Relaxed structures: Ni4AgPdSn8

Biaxial strain was applied to Ni4AgPdSn8 in the (001) plane. Positive strain is tensile. Indices refer to the conventional cell of the ordered crystal (C2/m). The atoms and the rest of the lattice relaxed, so that the only stress is the imposed one.

Ni4AgPdSn8 (C2/m), relaxed in PBEsol:
{"group": "C2/m", "cell": {"a": 17.864, "b": 4.162, "c": 7.255, "beta": 97.59}, "sites": [["Ag", "2d", 0, 0.5, 0.5], ["Ni", "4i", 0.1473, 0.5, 0.5489], ["Ni", "4i", 0.1502, 0, 0.0517], ["Pd", "2a", 0, 0, 0], ["Sn", "4i", 0.0798, 0.5, 0.1842], ["Sn", "4i", 0.0822, 0, 0.7045], ["Sn", "4i", 0.1982, 0, 0.4014], ["Sn", "4i", 0.1997, 0.5, 0.8972]]}

Ni4AgPdSn8 (C2/m), relaxed in r2SCAN+rVV10:
{"group": "C2/m", "cell": {"a": 17.9, "b": 4.163, "c": 7.262, "beta": 97.6}, "sites": [["Ag", "2d", 0, 0.5, 0.5], ["Ni", "4i", 0.1477, 0.5, 0.549], ["Ni", "4i", 0.1506, 0, 0.0518], ["Pd", "2a", 0, 0, 0], ["Sn", "4i", 0.081, 0.5, 0.1845], ["Sn", "4i", 0.0835, 0, 0.7053], ["Sn", "4i", 0.1984, 0, 0.4013], ["Sn", "4i", 0.1998, 0.5, 0.8972]]}

Ni4AgPdSn8 (C2/m), relaxed in HSE06:
{"group": "C2/m", "cell": {"a": 17.985, "b": 4.167, "c": 7.281, "beta": 97.51}, "sites": [["Ag", "2d", 0, 0.5, 0.5], ["Ni", "4i", 0.148, 0.5, 0.5497], ["Ni", "4i", 0.1513, 0, 0.0526], ["Pd", "2a", 0, 0, 0], ["Sn", "4i", 0.0816, 0.5, 0.1835], ["Sn", "4i", 0.0845, 0, 0.7072], ["Sn", "4i", 0.1985, 0, 0.402], ["Sn", "4i", 0.2001, 0.5, 0.897]]}

Ni4AgPdSn8 (C2/m), relaxed in HISS:
{"group": "C2/m", "cell": {"a": 17.921, "b": 4.145, "c": 7.24, "beta": 97.52}, "sites": [["Ag", "2d", 0, 0.5, 0.5], ["Ni", "4i", 0.1484, 0.5, 0.5498], ["Ni", "4i", 0.1519, 0, 0.0528], ["Pd", "2a", 0, 0, 0], ["Sn", "4i", 0.0827, 0.5, 0.1838], ["Sn", "4i", 0.0858, 0, 0.7077], ["Sn", "4i", 0.1987, 0, 0.4021], ["Sn", "4i", 0.2002, 0.5, 0.8971]]}

Ni4AgPdSn8 (C2/m), -1% biaxial strain in the (001) plane, relaxed in r2SCAN:
{"group": "C2/m", "cell": {"a": 17.798, "b": 4.141, "c": 7.356, "beta": 97.32}, "sites": [["Ag", "2d", 0, 0.5, 0.5], ["Ni", "4i", 0.1479, 0.5, 0.5512], ["Ni", "4i", 0.1508, 0, 0.0535], ["Pd", "2a", 0, 0, 0], ["Sn", "4i", 0.0809, 0.5, 0.1864], ["Sn", "4i", 0.0837, 0, 0.708], ["Sn", "4i", 0.1982, 0, 0.4005], ["Sn", "4i", 0.1996, 0.5, 0.8966]]}

Ni4AgPdSn8 (C2/m), -1% biaxial strain in the (001) plane, relaxed in PBEsol:
{"group": "C2/m", "cell": {"a": 17.685, "b": 4.12, "c": 7.319, "beta": 97.31}, "sites": [["Ag", "2d", 0, 0.5, 0.5], ["Ni", "4i", 0.1476, 0.5, 0.5512], ["Ni", "4i", 0.1503, 0, 0.0535], ["Pd", "2a", 0, 0, 0], ["Sn", "4i", 0.0796, 0.5, 0.1865], ["Sn", "4i", 0.0821, 0, 0.7068], ["Sn", "4i", 0.1981, 0, 0.4005], ["Sn", "4i", 0.1996, 0.5, 0.8966]]}

Ni4AgPdSn8 (C2/m), -1% biaxial strain in the (001) plane, relaxed in r2SCAN+rVV10:
{"group": "C2/m", "cell": {"a": 17.721, "b": 4.122, "c": 7.323, "beta": 97.33}, "sites": [["Ag", "2d", 0, 0.5, 0.5], ["Ni", "4i", 0.1478, 0.5, 0.5511], ["Ni", "4i", 0.1507, 0, 0.0534], ["Pd", "2a", 0, 0, 0], ["Sn", "4i", 0.0807, 0.5, 0.1868], ["Sn", "4i", 0.0833, 0, 0.7075], ["Sn", "4i", 0.1982, 0, 0.4004], ["Sn", "4i", 0.1996, 0.5, 0.8965]]}

Ni4AgPdSn8 (C2/m), -1% biaxial strain in the (001) plane, relaxed in HSE06:
{"group": "C2/m", "cell": {"a": 17.803, "b": 4.126, "c": 7.339, "beta": 97.24}, "sites": [["Ag", "2d", 0, 0.5, 0.5], ["Ni", "4i", 0.1481, 0.5, 0.5518], ["Ni", "4i", 0.1514, 0, 0.0541], ["Pd", "2a", 0, 0, 0], ["Sn", "4i", 0.0812, 0.5, 0.1857], ["Sn", "4i", 0.0842, 0, 0.7094], ["Sn", "4i", 0.1983, 0, 0.4011], ["Sn", "4i", 0.1999, 0.5, 0.8964]]}

Ni4AgPdSn8 (C2/m), -1% biaxial strain in the (001) plane, relaxed in HISS:
{"group": "C2/m", "cell": {"a": 17.743, "b": 4.103, "c": 7.297, "beta": 97.26}, "sites": [["Ag", "2d", 0, 0.5, 0.5], ["Ni", "4i", 0.1485, 0.5, 0.5517], ["Ni", "4i", 0.1519, 0, 0.0543], ["Pd", "2a", 0, 0, 0], ["Sn", "4i", 0.0823, 0.5, 0.1861], ["Sn", "4i", 0.0854, 0, 0.7099], ["Sn", "4i", 0.1986, 0, 0.4012], ["Sn", "4i", 0.2001, 0.5, 0.8965]]}

Ni4AgPdSn8 (C2/m), -2% biaxial strain in the (001) plane, relaxed in r2SCAN:
{"group": "C2/m", "cell": {"a": 17.618, "b": 4.099, "c": 7.423, "beta": 97.02}, "sites": [["Ag", "2d", 0, 0.5, 0.5], ["Ni", "4i", 0.1481, 0.5, 0.5535], ["Ni", "4i", 0.1509, 0, 0.0553], ["Pd", "2a", 0, 0, 0], ["Sn", "4i", 0.0805, 0.5, 0.1887], ["Sn", "4i", 0.0834, 0, 0.7104], ["Sn", "4i", 0.198, 0, 0.3996], ["Sn", "4i", 0.1995, 0.5, 0.8959]]}

Ni4AgPdSn8 (C2/m), -2% biaxial strain in the (001) plane, relaxed in PBEsol:
{"group": "C2/m", "cell": {"a": 17.506, "b": 4.078, "c": 7.393, "beta": 97.03}, "sites": [["Ag", "2d", 0, 0.5, 0.5], ["Ni", "4i", 0.1479, 0.5, 0.5537], ["Ni", "4i", 0.1504, 0, 0.0553], ["Pd", "2a", 0, 0, 0], ["Sn", "4i", 0.0792, 0.5, 0.1889], ["Sn", "4i", 0.0819, 0, 0.7092], ["Sn", "4i", 0.1979, 0, 0.3994], ["Sn", "4i", 0.1994, 0.5, 0.8959]]}

Ni4AgPdSn8 (C2/m), -2% biaxial strain in the (001) plane, relaxed in r2SCAN+rVV10:
{"group": "C2/m", "cell": {"a": 17.542, "b": 4.081, "c": 7.391, "beta": 97.04}, "sites": [["Ag", "2d", 0, 0.5, 0.5], ["Ni", "4i", 0.1481, 0.5, 0.5533], ["Ni", "4i", 0.1508, 0, 0.0551], ["Pd", "2a", 0, 0, 0], ["Sn", "4i", 0.0802, 0.5, 0.1891], ["Sn", "4i", 0.083, 0, 0.7099], ["Sn", "4i", 0.1981, 0, 0.3994], ["Sn", "4i", 0.1995, 0.5, 0.8958]]}

Ni4AgPdSn8 (C2/m), -2% biaxial strain in the (001) plane, relaxed in HSE06:
{"group": "C2/m", "cell": {"a": 17.623, "b": 4.084, "c": 7.407, "beta": 96.97}, "sites": [["Ag", "2d", 0, 0.5, 0.5], ["Ni", "4i", 0.1483, 0.5, 0.554], ["Ni", "4i", 0.1514, 0, 0.0558], ["Pd", "2a", 0, 0, 0], ["Sn", "4i", 0.0807, 0.5, 0.1879], ["Sn", "4i", 0.0839, 0, 0.7118], ["Sn", "4i", 0.1982, 0, 0.4001], ["Sn", "4i", 0.1998, 0.5, 0.8957]]}

Ni4AgPdSn8 (C2/m), -2% biaxial strain in the (001) plane, relaxed in HISS:
{"group": "C2/m", "cell": {"a": 17.564, "b": 4.061, "c": 7.362, "beta": 96.99}, "sites": [["Ag", "2d", 0, 0.5, 0.5], ["Ni", "4i", 0.1486, 0.5, 0.5538], ["Ni", "4i", 0.1519, 0, 0.0559], ["Pd", "2a", 0, 0, 0], ["Sn", "4i", 0.0818, 0.5, 0.1883], ["Sn", "4i", 0.085, 0, 0.7123], ["Sn", "4i", 0.1984, 0, 0.4002], ["Sn", "4i", 0.1999, 0.5, 0.8957]]}

Ni4AgPdSn8 (C2/m), -3% biaxial strain in the (001) plane, relaxed in r2SCAN:
{"group": "C2/m", "cell": {"a": 17.438, "b": 4.057, "c": 7.503, "beta": 96.7}, "sites": [["Ag", "2d", 0, 0.5, 0.5], ["Ni", "4i", 0.1484, 0.5, 0.5561], ["Ni", "4i", 0.151, 0, 0.0572], ["Pd", "2a", 0, 0, 0], ["Sn", "4i", 0.0799, 0.5, 0.1911], ["Sn", "4i", 0.0829, 0, 0.7128], ["Sn", "4i", 0.1978, 0, 0.3986], ["Sn", "4i", 0.1993, 0.5, 0.8951]]}

Ni4AgPdSn8 (C2/m), -3% biaxial strain in the (001) plane, relaxed in PBEsol:
{"group": "C2/m", "cell": {"a": 17.327, "b": 4.037, "c": 7.479, "beta": 96.69}, "sites": [["Ag", "2d", 0, 0.5, 0.5], ["Ni", "4i", 0.1482, 0.5, 0.5566], ["Ni", "4i", 0.1506, 0, 0.0574], ["Pd", "2a", 0, 0, 0], ["Sn", "4i", 0.0787, 0.5, 0.1913], ["Sn", "4i", 0.0815, 0, 0.7117], ["Sn", "4i", 0.1976, 0, 0.3982], ["Sn", "4i", 0.1992, 0.5, 0.895]]}

Ni4AgPdSn8 (C2/m), -3% biaxial strain in the (001) plane, relaxed in r2SCAN+rVV10:
{"group": "C2/m", "cell": {"a": 17.362, "b": 4.039, "c": 7.473, "beta": 96.73}, "sites": [["Ag", "2d", 0, 0.5, 0.5], ["Ni", "4i", 0.1483, 0.5, 0.5558], ["Ni", "4i", 0.1509, 0, 0.057], ["Pd", "2a", 0, 0, 0], ["Sn", "4i", 0.0797, 0.5, 0.1915], ["Sn", "4i", 0.0826, 0, 0.7123], ["Sn", "4i", 0.1979, 0, 0.3982], ["Sn", "4i", 0.1993, 0.5, 0.8949]]}

Ni4AgPdSn8 (C2/m), -3% biaxial strain in the (001) plane, relaxed in HSE06:
{"group": "C2/m", "cell": {"a": 17.443, "b": 4.042, "c": 7.489, "beta": 96.67}, "sites": [["Ag", "2d", 0, 0.5, 0.5], ["Ni", "4i", 0.1486, 0.5, 0.5566], ["Ni", "4i", 0.1515, 0, 0.0576], ["Pd", "2a", 0, 0, 0], ["Sn", "4i", 0.0801, 0.5, 0.1902], ["Sn", "4i", 0.0834, 0, 0.7143], ["Sn", "4i", 0.1979, 0, 0.3988], ["Sn", "4i", 0.1996, 0.5, 0.8948]]}

Ni4AgPdSn8 (C2/m), -3% biaxial strain in the (001) plane, relaxed in HISS:
{"group": "C2/m", "cell": {"a": 17.384, "b": 4.02, "c": 7.44, "beta": 96.7}, "sites": [["Ag", "2d", 0, 0.5, 0.5], ["Ni", "4i", 0.1489, 0.5, 0.5563], ["Ni", "4i", 0.1519, 0, 0.0576], ["Pd", "2a", 0, 0, 0], ["Sn", "4i", 0.081, 0.5, 0.1906], ["Sn", "4i", 0.0844, 0, 0.7148], ["Sn", "4i", 0.1982, 0, 0.3989], ["Sn", "4i", 0.1998, 0.5, 0.8948]]}

Ni4AgPdSn8 (C2/m), -3% biaxial strain in the (001) plane, other dimensions held, relaxed in r2SCAN:
{"group": "C2/m", "cell": {"a": 17.439, "b": 4.057, "c": 7.292, "beta": 97.37}, "sites": [["Ag", "2d", 0, 0.5, 0.5], ["Ni", "4i", 0.148, 0.5, 0.5518], ["Ni", "4i", 0.1507, 0, 0.0543], ["Pd", "2a", 0, 0, 0], ["Sn", "4i", 0.0804, 0.5, 0.189], ["Sn", "4i", 0.0829, 0, 0.7081], ["Sn", "4i", 0.1982, 0, 0.3996], ["Sn", "4i", 0.1995, 0.5, 0.896]]}

Ni4AgPdSn8 (C2/m), -3% biaxial strain in the (001) plane, other dimensions held, relaxed in PBEsol:
{"group": "C2/m", "cell": {"a": 17.328, "b": 4.037, "c": 7.251, "beta": 97.37}, "sites": [["Ag", "2d", 0, 0.5, 0.5], ["Ni", "4i", 0.1478, 0.5, 0.5518], ["Ni", "4i", 0.1503, 0, 0.0542], ["Pd", "2a", 0, 0, 0], ["Sn", "4i", 0.0793, 0.5, 0.1891], ["Sn", "4i", 0.0815, 0, 0.707], ["Sn", "4i", 0.1982, 0, 0.3995], ["Sn", "4i", 0.1994, 0.5, 0.896]]}

Ni4AgPdSn8 (C2/m), -3% biaxial strain in the (001) plane, other dimensions held, relaxed in r2SCAN+rVV10:
{"group": "C2/m", "cell": {"a": 17.363, "b": 4.039, "c": 7.258, "beta": 97.37}, "sites": [["Ag", "2d", 0, 0.5, 0.5], ["Ni", "4i", 0.1479, 0.5, 0.5517], ["Ni", "4i", 0.1506, 0, 0.0542], ["Pd", "2a", 0, 0, 0], ["Sn", "4i", 0.0802, 0.5, 0.1893], ["Sn", "4i", 0.0825, 0, 0.7077], ["Sn", "4i", 0.1983, 0, 0.3994], ["Sn", "4i", 0.1994, 0.5, 0.896]]}

Ni4AgPdSn8 (C2/m), -3% biaxial strain in the (001) plane, other dimensions held, relaxed in HSE06:
{"group": "C2/m", "cell": {"a": 17.444, "b": 4.042, "c": 7.277, "beta": 97.28}, "sites": [["Ag", "2d", 0, 0.5, 0.5], ["Ni", "4i", 0.1481, 0.5, 0.5523], ["Ni", "4i", 0.1511, 0, 0.0548], ["Pd", "2a", 0, 0, 0], ["Sn", "4i", 0.0807, 0.5, 0.1884], ["Sn", "4i", 0.0833, 0, 0.7094], ["Sn", "4i", 0.1983, 0, 0.4], ["Sn", "4i", 0.1997, 0.5, 0.8958]]}

Ni4AgPdSn8 (C2/m), -3% biaxial strain in the (001) plane, other dimensions held, relaxed in HISS:
{"group": "C2/m", "cell": {"a": 17.385, "b": 4.02, "c": 7.237, "beta": 97.3}, "sites": [["Ag", "2d", 0, 0.5, 0.5], ["Ni", "4i", 0.1484, 0.5, 0.5523], ["Ni", "4i", 0.1516, 0, 0.055], ["Pd", "2a", 0, 0, 0], ["Sn", "4i", 0.0816, 0.5, 0.1888], ["Sn", "4i", 0.0843, 0, 0.7099], ["Sn", "4i", 0.1986, 0, 0.4001], ["Sn", "4i", 0.1998, 0.5, 0.8958]]}
